Relaxed structures: Sc6IrO12

One point defect at a time was put into Sc6IrO12: Sc vacancy; Ir-on-Sc antisite; Ir interstitial. The perfect cell has 38 atoms. Its lattice was held, and the atoms relaxed.

Sc6IrO12 (R-3), spin-polarized, relaxed in r2SCAN:
{"group": "R-3", "cell": {"a": 9.236, "c": 8.725}, "sites": [["Ir", "3a", 0, 0, 0], ["O", "18f", 0.0252, 0.8075, 0.3953], ["O", "18f", 0.0272, 0.8392, 0.8816], ["Sc", "18f", 0.0343, 0.7844, 0.64]]}

A neutral Sc vacancy in Sc6IrO12 (R-3), 38-atom cell, spin-polarized, relaxed in r2SCAN:
37
Lattice="4.6182 -2.6663 5.8167 -4.6182 -2.6663 5.8167 0 -5.3327 -5.8167" pbc="T T T"
O 1.102 -6.861 -2.446
O 0.752 -3.624 -2.384
O -0.741 -7.018 -0.599
O 1.931 -5.129 -0.595
O -1.113 -3.813 -0.529
Sc 1.217 -7.028 -0.262
Sc -2.093 -5.64 -0.231
Sc 0.873 -3.364 -0.242
O 3.643 -6.677 1.02
O -0.678 -1.458 1.033
O -3.238 -7.832 1.121
O 0.578 -3.887 1.847
O 0.972 -6.515 1.853
O -1.646 -5.711 1.903
O -2.72 -2.524 2.386
O -1.036 -9.136 2.619
Sc 0.883 -8.682 2.557
Sc 2.506 -2.819 2.55
Sc -3.302 -4.444 2.669
Ir -0.017 -5.324 2.952
Sc -2.406 -7.721 3.124
Sc 3.311 -6.261 3.145
Sc -0.87 -1.96 3.206
O 2.693 -8.166 3.427
O -1.081 -4.105 3.788
O -0.558 -6.783 4.004
O 1.577 -5.117 3.989
O -3.819 -3.987 4.743
O 0.729 -9.272 4.779
O 3.115 -2.709 4.75
Ir 4.617 -2.674 5.81
Sc -0.884 -7.259 6.101
Sc 2.118 -5.16 6.096
O 1.115 -6.954 6.388
O -1.944 -5.555 6.365
O 1.138 -3.487 6.389
O -0.793 -7.047 8.228

A neutral Ir-on-Sc antisite in Sc6IrO12 (R-3), 38-atom cell, spin-polarized, relaxed in r2SCAN:
38
Lattice="4.6182 -2.6663 5.8167 -4.6182 -2.6663 5.8167 0 -5.3327 -5.8167" pbc="T T T"
O 0.696 -3.633 -2.455
O 1.135 -6.777 -2.342
O -1.831 -5.591 -2.335
O 1.868 -5.017 -0.522
O -1.134 -3.838 -0.536
O -0.696 -7.111 -0.402
Sc 1.447 -6.962 -0.163
Sc -2.124 -5.635 -0.191
Sc 0.766 -3.274 -0.212
O -2.905 -7.944 0.893
O 3.543 -6.691 0.958
O -0.638 -1.537 0.98
O 1.057 -6.622 1.946
O -1.66 -5.586 1.964
O 0.555 -3.71 1.961
Sc -3.385 -4.4 2.663
Sc 2.393 -2.956 2.731
Sc 0.885 -8.641 2.75
Ir -0.012 -5.331 2.986
Sc -2.468 -7.64 3.111
Sc 3.245 -6.298 3.055
Sc -0.78 -2.037 3.09
O -0.584 -6.945 3.935
O 1.636 -5.094 3.954
O -1.008 -3.992 4.098
O -3.76 -4.054 4.672
O 0.655 -9.176 4.783
O 2.948 -2.825 4.759
Sc -0.825 -7.364 6.014
Sc 2.171 -5.111 6.041
Ir -1.181 -3.603 6.088
O 1.124 -6.899 6.344
O -1.882 -5.403 6.348
O 0.78 -3.612 6.329
O -0.845 -7.059 8.116
O -1.097 -3.759 8.089
O 1.907 -5.146 8.181
Ir 0.004 -5.371 11.565

A neutral Ir-on-Sc antisite in Sc6IrO12 (R-3), 38-atom cell, spin-polarized, relaxed in PBEsol:
38
Lattice="4.5993 -2.6554 5.785 -4.5993 -2.6554 5.785 0 -5.3109 -5.785" pbc="T T T"
O 0.692 -3.613 -2.423
O 1.133 -6.751 -2.333
O -1.809 -5.572 -2.335
O 1.865 -4.999 -0.521
O -1.132 -3.834 -0.541
O -0.683 -7.074 -0.405
Sc 1.43 -6.937 -0.169
Sc -2.118 -5.612 -0.194
Sc 0.758 -3.258 -0.224
O -2.904 -7.953 0.892
O 3.567 -6.666 0.961
O -0.642 -1.558 0.974
O 1.069 -6.586 1.94
O -1.684 -5.579 1.937
O 0.544 -3.716 1.942
Sc -3.366 -4.393 2.625
Sc 0.898 -8.616 2.723
Sc 2.379 -2.95 2.721
Ir -0.018 -5.299 2.969
Sc -2.453 -7.602 3.095
Sc 3.222 -6.267 3.051
Sc -0.782 -2.024 3.073
O -0.595 -6.875 3.929
O 1.654 -5.063 3.929
O -0.994 -3.973 4.098
O -3.769 -4.026 4.63
O 0.665 -9.124 4.742
O 2.926 -2.817 4.739
Sc -0.829 -7.318 5.993
Sc 2.168 -5.085 5.998
Ir -1.172 -3.585 6.064
O 1.116 -6.86 6.3
O -1.9 -5.382 6.339
O 0.785 -3.598 6.304
O -0.836 -7.031 8.069
O 1.9 -5.13 8.142
O -1.087 -3.736 8.063
Ir 0.004 -5.349 11.498

A neutral Ir interstitial in Sc6IrO12 (R-3), 38-atom cell, spin-polarized, relaxed in r2SCAN:
{"group": "R3", "cell": {"a": 9.236, "c": 17.45}, "sites": [["Ir", "3a", 0, 0, 0.0163], ["Ir", "3a", 0, 0, 0.495], ["Ir", "3a", 0, 0, 0.8801], ["O", "9b", 0.0202, 0.7983, 0.2988], ["O", "9b", 0.0285, 0.8395, 0.8145], ["O", "9b", 0.0547, 0.8426, 0.5517], ["O", "9b", 0.1359, 0.4534, 0.8629], ["O", "9b", 0.1486, 0.6741, 0.7335], ["O", "9b", 0.1492, 0.4455, 0.364], ["O", "9b", 0.1617, 0.4764, 0.6143], ["O", "9b", 0.1846, 0.4638, 0.1012], ["Sc", "9b", 0.029, 0.7751, 0.1786], ["Sc", "9b", 0.0471, 0.7947, 0.6709], ["Sc", "9b", 0.0934, 0.375, 0.4821], ["Sc", "9b", 0.1211, 0.429, 0.9839]]}

A neutral Ir interstitial in Sc6IrO12 (R-3), 38-atom cell, spin-polarized, relaxed in PBEsol:
{"group": "R3", "cell": {"a": 9.199, "c": 17.355}, "sites": [["Ir", "3a", 0, 0, 0.0161], ["Ir", "3a", 0, 0, 0.4956], ["Ir", "3a", 0, 0, 0.8787], ["O", "9b", 0.0211, 0.7988, 0.2988], ["O", "9b", 0.0286, 0.839, 0.8132], ["O", "9b", 0.0565, 0.8433, 0.5522], ["O", "9b", 0.1369, 0.4535, 0.863], ["O", "9b", 0.1482, 0.4445, 0.3641], ["O", "9b", 0.1492, 0.6749, 0.7336], ["O", "9b", 0.162, 0.4775, 0.614], ["O", "9b", 0.1864, 0.4621, 0.1016], ["Sc", "9b", 0.0301, 0.7748, 0.1787], ["Sc", "9b", 0.0463, 0.7944, 0.6717], ["Sc", "9b", 0.0925, 0.3743, 0.4819], ["Sc", "9b", 0.1214, 0.4287, 0.9837]]}
